Relaxed structures: HfTaNbC3

One point defect at a time was put into HfTaNbC3: C vacancy (next to 4 Nb and 2 Ta); C vacancy (next to 1 Hf, 4 Nb and 1 Ta); Hf vacancy (site 1 of 2). The perfect cell has 48 atoms. Its lattice was held, and the atoms relaxed.

HfTaNbC3 (P4mm), relaxed in PBEsol:
{"group": "P4mm", "cell": {"a": 3.182, "c": 13.456}, "sites": [["C", "1a", 0, 0, 0.1623], ["C", "1a", 0, 0, 0.5043], ["C", "1a", 0, 0, 0.8325], ["C", "1b", 0.5, 0.5, 0.3367], ["C", "1b", 0.5, 0.5, 0.6674], ["C", "1b", 0.5, 0.5, 0.9966], ["Hf", "1a", 0, 0, 0.3352], ["Hf", "1b", 0.5, 0.5, 0.1653], ["Nb", "1b", 0.5, 0.5, 0.5025], ["Nb", "1b", 0.5, 0.5, 0.8319], ["Ta", "1a", 0, 0, 0.6681], ["Ta", "1a", 0, 0, 0.9972]]}

A neutral C vacancy (next to 4 Nb and 2 Ta) in HfTaNbC3 (P4mm), 48-atom cell, relaxed in r2SCAN:
{"group": "I4mm", "cell": {"a": 6.407, "c": 27.071}, "sites": [["C", "2a", 0, 0, 0.2472], ["C", "2a", 0, 0, 0.4188], ["C", "2a", 0, 0, 0.5837], ["C", "2a", 0, 0, 0.7479], ["C", "2a", 0, 0, 0.9197], ["C", "4b", 0, 0.5, 0.0839], ["C", "4b", 0, 0.5, 0.2478], ["C", "4b", 0, 0.5, 0.4186], ["C", "8c", 0.2479, 0.2479, 0.0019], ["C", "8c", 0.2482, 0.2482, 0.166], ["C", "8c", 0.2498, 0.2498, 0.8315], ["Hf", "2a", 0, 0, 0.3319], ["Hf", "2a", 0, 0, 0.8326], ["Hf", "4b", 0, 0.5, 0.3326], ["Hf", "8c", 0.249, 0.249, 0.4177], ["Nb", "8c", 0.2398, 0.2398, 0.5841], ["Nb", "8c", 0.2482, 0.2482, 0.7483], ["Ta", "2a", 0, 0, 0.1696], ["Ta", "2a", 0, 0, 0.5009], ["Ta", "2a", 0, 0, 0.6668], ["Ta", "2a", 0, 0, 0.9985], ["Ta", "4b", 0, 0.5, 0.0027], ["Ta", "4b", 0, 0.5, 0.1647]]}

A neutral C vacancy (next to 4 Nb and 2 Ta) in HfTaNbC3 (P4mm), 48-atom cell, relaxed in PBEsol:
{"group": "I4mm", "cell": {"a": 6.365, "c": 26.913}, "sites": [["C", "2a", 0, 0, 0.2473], ["C", "2a", 0, 0, 0.4188], ["C", "2a", 0, 0, 0.5837], ["C", "2a", 0, 0, 0.748], ["C", "2a", 0, 0, 0.9196], ["C", "4b", 0, 0.5, 0.0839], ["C", "4b", 0, 0.5, 0.2479], ["C", "4b", 0, 0.5, 0.4186], ["C", "8c", 0.2479, 0.2479, 0.0019], ["C", "8c", 0.2482, 0.2482, 0.166], ["C", "8c", 0.2499, 0.2499, 0.8315], ["Hf", "2a", 0, 0, 0.332], ["Hf", "2a", 0, 0, 0.8327], ["Hf", "4b", 0, 0.5, 0.3325], ["Hf", "8c", 0.249, 0.249, 0.4176], ["Nb", "8c", 0.2397, 0.2397, 0.5841], ["Nb", "8c", 0.2484, 0.2484, 0.7485], ["Ta", "2a", 0, 0, 0.1693], ["Ta", "2a", 0, 0, 0.5008], ["Ta", "2a", 0, 0, 0.6668], ["Ta", "2a", 0, 0, 0.9984], ["Ta", "4b", 0, 0.5, 0.0025], ["Ta", "4b", 0, 0.5, 0.1649]]}

A neutral C vacancy (next to 1 Hf, 4 Nb and 1 Ta) in HfTaNbC3 (P4mm), 48-atom cell, relaxed in r2SCAN:
{"group": "I4mm", "cell": {"a": 6.407, "c": 27.071}, "sites": [["C", "2a", 0, 0, 0.0843], ["C", "2a", 0, 0, 0.4182], ["C", "2a", 0, 0, 0.5835], ["C", "2a", 0, 0, 0.7486], ["C", "2a", 0, 0, 0.9193], ["C", "4b", 0, 0.5, 0.0837], ["C", "4b", 0, 0.5, 0.2477], ["C", "4b", 0, 0.5, 0.4196], ["C", "8c", 0.2482, 0.2482, 0.1667], ["C", "8c", 0.2485, 0.2485, 0.3315], ["C", "8c", 0.2497, 0.2497, 0.5018], ["Hf", "2a", 0, 0, 0.3345], ["Hf", "2a", 0, 0, 0.8334], ["Hf", "4b", 0, 0.5, 0.3313], ["Hf", "8c", 0.2492, 0.2492, 0.9172], ["Nb", "8c", 0.2386, 0.2386, 0.7483], ["Nb", "8c", 0.2471, 0.2471, 0.5845], ["Ta", "2a", 0, 0, 0.0019], ["Ta", "2a", 0, 0, 0.1623], ["Ta", "2a", 0, 0, 0.5005], ["Ta", "2a", 0, 0, 0.665], ["Ta", "4b", 0, 0.5, 0.0012], ["Ta", "4b", 0, 0.5, 0.167]]}

A neutral C vacancy (next to 1 Hf, 4 Nb and 1 Ta) in HfTaNbC3 (P4mm), 48-atom cell, relaxed in PBEsol:
{"group": "I4mm", "cell": {"a": 6.365, "c": 26.913}, "sites": [["C", "2a", 0, 0, 0.0843], ["C", "2a", 0, 0, 0.418], ["C", "2a", 0, 0, 0.5836], ["C", "2a", 0, 0, 0.7487], ["C", "2a", 0, 0, 0.9192], ["C", "4b", 0, 0.5, 0.0837], ["C", "4b", 0, 0.5, 0.2478], ["C", "4b", 0, 0.5, 0.4194], ["C", "8c", 0.2484, 0.2484, 0.1667], ["C", "8c", 0.2485, 0.2485, 0.3314], ["C", "8c", 0.2497, 0.2497, 0.5018], ["Hf", "2a", 0, 0, 0.3345], ["Hf", "2a", 0, 0, 0.8334], ["Hf", "4b", 0, 0.5, 0.3314], ["Hf", "8c", 0.2492, 0.2492, 0.9172], ["Nb", "8c", 0.2387, 0.2387, 0.7484], ["Nb", "8c", 0.2484, 0.2484, 0.5844], ["Ta", "2a", 0, 0, 0.0017], ["Ta", "2a", 0, 0, 0.1628], ["Ta", "2a", 0, 0, 0.5006], ["Ta", "2a", 0, 0, 0.665], ["Ta", "4b", 0, 0.5, 0.0012], ["Ta", "4b", 0, 0.5, 0.1669]]}

A neutral Hf vacancy (site 1 of 2) in HfTaNbC3 (P4mm), 48-atom cell, relaxed in r2SCAN:
{"group": "I4mm", "cell": {"a": 6.407, "c": 27.071}, "sites": [["C", "2a", 0, 0, 0.0829], ["C", "2a", 0, 0, 0.2457], ["C", "2a", 0, 0, 0.4232], ["C", "2a", 0, 0, 0.5844], ["C", "2a", 0, 0, 0.7478], ["C", "2a", 0, 0, 0.9187], ["C", "4b", 0, 0.5, 0.0838], ["C", "4b", 0, 0.5, 0.2485], ["C", "4b", 0, 0.5, 0.4179], ["C", "8c", 0.2454, 0.2454, 0.83], ["C", "8c", 0.2489, 0.2489, 0.6665], ["C", "8c", 0.2498, 0.2498, 0.5013], ["Hf", "2a", 0, 0, 0.8325], ["Hf", "4b", 0, 0.5, 0.3321], ["Hf", "8c", 0.2466, 0.2466, 0.4158], ["Nb", "8c", 0.2446, 0.2446, 0.2522], ["Nb", "8c", 0.2458, 0.2458, 0.0838], ["Ta", "2a", 0, 0, 0.0007], ["Ta", "2a", 0, 0, 0.1644], ["Ta", "2a", 0, 0, 0.5013], ["Ta", "2a", 0, 0, 0.668], ["Ta", "4b", 0, 0.5, 0.0007], ["Ta", "4b", 0, 0.5, 0.1664]]}

A neutral Hf vacancy (site 1 of 2) in HfTaNbC3 (P4mm), 48-atom cell, relaxed in PBEsol:
{"group": "I4mm", "cell": {"a": 6.365, "c": 26.913}, "sites": [["C", "2a", 0, 0, 0.0831], ["C", "2a", 0, 0, 0.2464], ["C", "2a", 0, 0, 0.4227], ["C", "2a", 0, 0, 0.5844], ["C", "2a", 0, 0, 0.7481], ["C", "2a", 0, 0, 0.9187], ["C", "4b", 0, 0.5, 0.0838], ["C", "4b", 0, 0.5, 0.2485], ["C", "4b", 0, 0.5, 0.4181], ["C", "8c", 0.2465, 0.2465, 0.8302], ["C", "8c", 0.2494, 0.2494, 0.6665], ["C", "8c", 0.2499, 0.2499, 0.0013], ["Hf", "2a", 0, 0, 0.8325], ["Hf", "4b", 0, 0.5, 0.3321], ["Hf", "8c", 0.2468, 0.2468, 0.4159], ["Nb", "8c", 0.2455, 0.2455, 0.2515], ["Nb", "8c", 0.2477, 0.2477, 0.0839], ["Ta", "2a", 0, 0, 0.0007], ["Ta", "2a", 0, 0, 0.1647], ["Ta", "2a", 0, 0, 0.5016], ["Ta", "2a", 0, 0, 0.6679], ["Ta", "4b", 0, 0.5, 0.0007], ["Ta", "4b", 0, 0.5, 0.1665]]}
